Relaxed structures: TiPb3O6

In TiPb3O6, every Pb atom was replaced by Ge or Sn. Each began in the structure of TiPb3O6, and the atoms and the lattice relaxed within its symmetry.

TiPb3O6 (P4/mmm), unstable to distortion according to a learned potential, relaxed in LDA (CP2K):
{"group": "P4/mmm", "cell": {"a": 4.03, "c": 7.986}, "sites": [["O", "2e", 0, 0.5, 0.5], ["O", "2f", 0, 0.5, 0], ["O", "2g", 0, 0, 0.2347], ["Pb", "1b", 0, 0, 0.5], ["Pb", "2h", 0.5, 0.5, 0.2341], ["Ti", "1a", 0, 0, 0]]}

TiGe3O6 (P4/mmm), unstable to distortion according to a learned potential, relaxed in LDA (CP2K):
{"group": "P4/mmm", "cell": {"a": 3.774, "c": 7.42}, "sites": [["Ge", "1b", 0, 0, 0.5], ["Ge", "2h", 0.5, 0.5, 0.2566], ["O", "2e", 0, 0.5, 0.5], ["O", "2f", 0, 0.5, 0], ["O", "2g", 0, 0, 0.2579], ["Ti", "1a", 0, 0, 0]]}

TiSn3O6 (P4/mmm), unstable to distortion according to a learned potential, relaxed in LDA (CP2K):
{"group": "P4/mmm", "cell": {"a": 3.951, "c": 7.852}, "sites": [["O", "2e", 0, 0.5, 0.5], ["O", "2f", 0, 0.5, 0], ["O", "2g", 0, 0, 0.2413], ["Sn", "1b", 0, 0, 0.5], ["Sn", "2h", 0.5, 0.5, 0.2389], ["Ti", "1a", 0, 0, 0]]}

TiSn3O6 (P4/mmm), held on the lattice of TiPb3O6, relaxed in PBEsol (VASP):
{"group": "P4/mmm", "cell": {"a": 4.095, "c": 8.121}, "sites": [["O", "2e", 0, 0.5, 0.5], ["O", "2f", 0, 0.5, 0], ["O", "2g", 0, 0, 0.2389], ["Sn", "1b", 0, 0, 0.5], ["Sn", "2h", 0.5, 0.5, 0.2358], ["Ti", "1a", 0, 0, 0]]}

TiSn3O6 (P4/mmm), held on the lattice of TiPb3O6, relaxed in LDA (CP2K):
{"group": "P4/mmm", "cell": {"a": 4.03, "c": 7.986}, "sites": [["O", "2e", 0, 0.5, 0.5], ["O", "2f", 0, 0.5, 0], ["O", "2g", 0, 0, 0.2401], ["Sn", "1b", 0, 0, 0.5], ["Sn", "2h", 0.5, 0.5, 0.2371], ["Ti", "1a", 0, 0, 0]]}
